Relaxed structures: PdSe

In PdSe, one Pd atom in 16 (site 2 of 3) was replaced by Ca or Zr. All runs used one cell of 32 atoms, in which the atoms and the lattice relaxed.

Ca substituting for Pd (site 2 of 3) in PdSe (P42/m), 1 in 16, relaxed in r2SCAN:
32
Lattice="-6.8336 6.8601 0 -6.8655 -6.8921 0 6.8495 0.016 6.9726" pbc="T T T"
Pd -6.799 -3.453 0.021
Pd -9.965 -1.866 0.042
Pd -3.238 -1.841 0.015
Pd -10.462 1.809 0.015
Pd -3.735 1.834 0.042
Pd -6.9 3.421 0.021
Ca 0 0 0.862
Se -8.108 -2.153 1.617
Se -5.591 2.12 1.617
Se -5.412 -4.641 1.664
Se -1.454 -2.252 1.664
Pd -6.85 -0.016 1.777
Se -4.718 -1.278 1.925
Se -8.981 1.245 1.925
Se -2.225 1.436 1.916
Se -4.608 5.424 1.916
Pd -1.857 -3.757 3.516
Pd -5.009 -3.136 3.516
Pd -3.415 0.037 3.517
Pd -1.813 3.244 3.516
Pd -5.02 3.616 3.516
Pd -3.418 6.823 3.517
Pd -6.85 -0.016 5.05
Se -2.176 -5.578 5.127
Se -4.689 -1.315 5.127
Se 2.09 -1.332 5.103
Se -2.09 1.331 5.103
Pd 0 0 5.259
Se -1.295 -2.152 5.365
Se -5.516 2.093 5.384
Se 1.295 2.152 5.365
Se -1.318 4.767 5.384

Ca substituting for Pd (site 2 of 3) in PdSe (P42/m), 1 in 16, relaxed in PBEsol:
32
Lattice="-6.7181 6.7616 0 -6.7632 -6.8067 0 6.7406 0.0226 6.9476" pbc="T T T"
Pd -6.703 -3.428 0.029
Pd -9.848 -1.863 0.046
Pd -3.196 -1.84 0.017
Pd -10.286 1.795 0.017
Pd -3.633 1.818 0.046
Pd -6.779 3.383 0.029
Ca 0 0 0.756
Se -8.002 -2.13 1.616
Se -5.479 2.084 1.616
Se -5.335 -4.615 1.667
Se -1.429 -2.192 1.667
Pd -6.741 -0.023 1.787
Se -4.64 -1.29 1.928
Se -8.841 1.245 1.928
Se -2.156 1.414 1.921
Se -4.562 5.347 1.921
Pd -1.85 -3.668 3.51
Pd -4.913 -3.139 3.51
Pd -3.346 0.026 3.506
Pd 3.346 -0.026 3.506
Pd -1.807 3.215 3.509
Pd -4.911 3.547 3.509
Pd -6.741 -0.023 4.955
Se -2.149 -5.488 5.09
Se -4.614 -1.319 5.09
Se 2.052 -1.328 5.09
Se -2.052 1.327 5.09
Pd 0 0 5.273
Se -1.29 -2.119 5.367
Se -5.419 2.052 5.359
Se 1.29 2.118 5.367
Se -1.299 4.709 5.359

Zr substituting for Pd (site 2 of 3) in PdSe (P42/m), 1 in 16, relaxed in r2SCAN:
32
Lattice="-6.8044 6.7963 0 -6.8207 -6.8126 0 6.8125 0.0081 7.0053" pbc="T T T"
Pd -6.816 -3.476 0.048
Pd -9.981 -1.802 0.042
Pd -3.171 -1.719 0.038
Pd -10.481 1.712 0.038
Pd -3.671 1.795 0.042
Pd -6.836 3.47 0.048
Zr -0.013 0.005 0.811
Se -5.486 -4.72 1.693
Se -8.119 -2.124 1.651
Se -1.361 -2.083 1.693
Se -5.533 2.117 1.651
Pd -6.826 -0.003 1.795
Se -4.722 -1.3 1.937
Se -8.93 1.293 1.937
Se -2.119 1.319 1.909
Se -4.712 5.487 1.909
Pd -3.398 0.003 3.54
Pd 3.371 0.007 3.54
Pd -1.767 3.154 3.537
Pd -5.064 3.652 3.537
Pd -1.801 -3.632 3.563
Pd -5.046 -3.171 3.563
Se -2.173 -5.478 5.132
Se -4.675 -1.325 5.132
Se 2.08 -1.293 5.174
Pd -6.826 -0.003 5.161
Se -2.107 1.303 5.174
Pd -0.013 0.005 5.389
Se -5.485 2.105 5.397
Se -1.346 4.701 5.397
Se -1.302 -2.117 5.469
Se 1.276 2.127 5.469

Zr substituting for Pd (site 2 of 3) in PdSe (P42/m), 1 in 16, relaxed in PBEsol:
32
Lattice="-6.6948 6.6835 0 -6.7262 -6.7149 0 6.7105 0.0157 6.9825" pbc="T T T"
Pd -3.119 -1.664 0.041
Pd -10.328 1.642 0.041
Pd -6.737 -3.471 0.057
Pd -9.882 -1.787 0.053
Pd -3.566 1.765 0.053
Pd -6.71 3.449 0.057
Zr -0.013 0.005 0.727
Se -8.022 -2.101 1.643
Se -5.425 2.079 1.643
Se -5.408 -4.689 1.699
Se -1.345 -2.017 1.699
Pd -6.724 -0.011 1.806
Se -4.649 -1.309 1.939
Se -8.799 1.287 1.939
Se -2.059 1.299 1.923
Se -4.662 5.394 1.923
Pd -1.807 -3.529 3.549
Pd -4.946 -3.177 3.549
Pd -3.333 -0.009 3.527
Pd 3.307 0.019 3.527
Pd -1.761 3.125 3.531
Pd -4.96 3.567 3.531
Pd -6.724 -0.011 5.04
Se -2.142 -5.375 5.091
Se -4.611 -1.331 5.091
Se 2.046 -1.28 5.162
Se -2.072 1.29 5.162
Pd -0.013 0.005 5.415
Se -5.399 2.047 5.374
Se -1.322 4.646 5.374
Se -1.304 -2.082 5.477
Se 1.278 2.092 5.477
